Relaxed structures: NiO

Hydrostatic pressure was applied to NiO. The atoms and the lattice relaxed at each pressure.

NiO (Fm-3m), relaxed in PBE (VASP) (doubtful):
{"group": "Fm-3m", "cell": {"a": 4.161}, "sites": [["Ni", "4a", 0, 0, 0], ["O", "4b", 0, 0, 0.5]]}

NiO (Fm-3m), at 5 GPa, relaxed in PBE (VASP) (doubtful):
{"group": "Fm-3m", "cell": {"a": 4.129}, "sites": [["Ni", "4a", 0, 0, 0], ["O", "4b", 0, 0, 0.5]]}

NiO (Fm-3m), at 10 GPa, relaxed in PBE (VASP) (doubtful):
{"group": "Fm-3m", "cell": {"a": 4.101}, "sites": [["Ni", "4a", 0, 0, 0], ["O", "4b", 0, 0, 0.5]]}

NiO (Fm-3m), at 15 GPa, relaxed in PBE (VASP) (doubtful):
{"group": "Fm-3m", "cell": {"a": 4.075}, "sites": [["Ni", "4a", 0, 0, 0], ["O", "4b", 0, 0, 0.5]]}

NiO (Fm-3m), at 20 GPa, relaxed in PBE (VASP) (doubtful):
{"group": "Fm-3m", "cell": {"a": 4.051}, "sites": [["Ni", "4a", 0, 0, 0], ["O", "4b", 0, 0, 0.5]]}
